Relaxed structures: HfZrCS

One point defect at a time was put into HfZrCS: S vacancy (next to 6 Zr); C interstitial. The perfect cell has 32 atoms. Its lattice was held, and the atoms relaxed.

A neutral S vacancy (next to 6 Zr) in HfZrCS (P-6m2), 32-atom cell, relaxed in r2SCAN:
{"group": "P-6m2", "cell": {"a": 6.803, "c": 12.119}, "sites": [["C", "2h", "1/3", "2/3", 0.2535], ["C", "6n", 0.3333, 0.1667, 0.254], ["Hf", "2g", 0, 0, 0.3486], ["Hf", "6n", 0.0006, 0.5003, 0.3509], ["S", "1f", "2/3", "1/3", 0.5], ["S", "3j", 0.5002, 0.0003, 0], ["S", "3k", 0.1661, 0.3323, 0.5], ["Zr", "2i", "2/3", "1/3", 0.1508], ["Zr", "6n", 0.1682, 0.3364, 0.1501]]}

A neutral S vacancy (next to 6 Zr) in HfZrCS (P-6m2), 32-atom cell, relaxed in PBEsol:
{"group": "P-6m2", "cell": {"a": 6.731, "c": 12.032}, "sites": [["C", "2i", "2/3", "1/3", 0.2525], ["C", "6n", 0.1667, 0.3334, 0.253], ["Hf", "2h", "1/3", "2/3", 0.3498], ["Hf", "6n", 0.3339, 0.1669, 0.352], ["S", "1b", 0, 0, 0.5], ["S", "3j", 0.3335, 0.1668, 0], ["S", "3k", 0.0011, 0.5005, 0.5], ["Zr", "2g", 0, 0, 0.1497], ["Zr", "6n", 0.5016, 0.0032, 0.1492]]}

A neutral S vacancy (next to 6 Zr) in HfZrCS (P-6m2), 32-atom cell, relaxed in r2SCAN+SOC:
{"group": "P-6m2", "cell": {"a": 6.803, "c": 12.11}, "sites": [["C", "2i", "2/3", "1/3", 0.2536], ["C", "6n", 0.1667, 0.3333, 0.2541], ["Hf", "2h", "1/3", "2/3", 0.3486], ["Hf", "6n", 0.3339, 0.1669, 0.351], ["S", "1b", 0, 0, 0.5], ["S", "3j", 0.333, 0.1665, 0], ["S", "3k", 0.001, 0.5005, 0.5], ["Zr", "2g", 0, 0, 0.1509], ["Zr", "6n", 0.5015, 0.0031, 0.1501]]}

A neutral C interstitial in HfZrCS (P-6m2), 32-atom cell, relaxed in r2SCAN:
33
Lattice="6.8033 0 0 -3.4016 5.8918 0 0 0 12.1189" pbc="T T T"
Zr -1.716 4.588 1.673
Zr 0.032 1.903 1.836
Zr 3.339 1.903 1.836
Zr 1.686 4.871 1.784
C 1.686 0.478 2.573
C 5.087 0.956 3.082
C -0.018 3.902 3.078
C 3.389 3.902 3.078
C 1.686 1.409 3.543
Hf 0.024 0.001 4.203
Hf 3.348 0.001 4.203
Hf 5.087 2.925 4.252
Hf 1.686 3.215 4.366
S -1.716 4.907 6.044
S -0.03 1.988 6.084
S 3.401 1.988 6.084
S 1.686 5.032 6.099
Hf 1.686 2.933 7.854
Hf 5.087 2.922 7.857
Hf -0.029 5.882 7.861
Hf 3.4 5.882 7.861
C 1.686 0.953 9.006
C 5.087 0.953 9.01
C -0.014 3.9 9.006
C 3.385 3.9 9.006
Zr 0.002 1.914 10.261
Zr 3.369 1.914 10.261
Zr -1.716 4.86 10.267
Zr 1.686 4.871 10.267
S 5.087 2.756 12.038
S 1.686 2.896 12.093
S -0.007 5.81 12.061
S 3.378 5.81 12.061

A neutral C interstitial in HfZrCS (P-6m2), 32-atom cell, relaxed in PBEsol:
33
Lattice="6.7308 0 0 -3.3654 5.8291 0 0 0 12.0325" pbc="T T T"
Zr -1.698 4.526 1.647
Zr 0.029 1.883 1.814
Zr 3.307 1.883 1.814
Zr 1.668 4.821 1.762
C 1.668 0.465 2.553
C 5.033 0.945 3.049
C -0.018 3.859 3.045
C 3.353 3.859 3.045
C 1.668 1.403 3.508
Hf 5.033 2.894 4.231
Hf -3.345 5.828 4.183
Hf -0.051 5.828 4.183
Hf 1.668 3.195 4.348
S -0.026 1.964 6.034
S 3.361 1.964 6.034
S -1.698 4.85 6.003
S 1.668 4.99 6.061
Hf 1.668 2.905 7.786
Hf 5.033 2.892 7.791
Hf -0.03 5.82 7.796
Hf 3.365 5.82 7.796
C 1.668 0.944 8.951
C 5.033 0.943 8.955
C -0.014 3.858 8.952
C 3.349 3.858 8.952
Zr 0.002 1.893 10.197
Zr 3.333 1.893 10.197
Zr -1.698 4.806 10.207
Zr 1.668 4.82 10.205
S 5.033 2.714 11.949
S 1.668 2.869 12.007
S -0.009 5.751 11.981
S 3.344 5.751 11.981

A neutral C interstitial in HfZrCS (P-6m2), 32-atom cell, relaxed in r2SCAN+SOC:
33
Lattice="6.803 0 0 -3.4015 5.8916 0 0 0 12.1103" pbc="T T T"
Zr -1.716 4.589 1.673
Zr 0.033 1.903 1.836
Zr 3.338 1.903 1.836
Zr 1.685 4.871 1.783
C 1.685 0.478 2.572
C 5.087 0.956 3.081
C -0.018 3.902 3.078
C 3.389 3.902 3.078
C 1.685 1.409 3.543
Hf 0.024 0 4.201
Hf 3.347 0 4.201
Hf 5.087 2.925 4.249
Hf 1.685 3.216 4.363
S -1.716 4.906 6.04
S -0.03 1.988 6.079
S 3.401 1.988 6.079
S 1.685 5.031 6.095
Hf 1.685 2.933 7.847
Hf 5.087 2.922 7.85
Hf -0.029 5.882 7.854
Hf 3.4 5.882 7.854
C 1.685 0.953 8.998
C 5.087 0.953 9.002
C -0.014 3.9 8.998
C 3.385 3.9 8.998
Zr 0.002 1.914 10.253
Zr 3.369 1.914 10.253
Zr -1.716 4.86 10.259
Zr 1.685 4.871 10.259
S 5.087 2.756 12.03
S 1.685 2.896 12.085
S -0.007 5.81 12.053
S 3.378 5.81 12.053
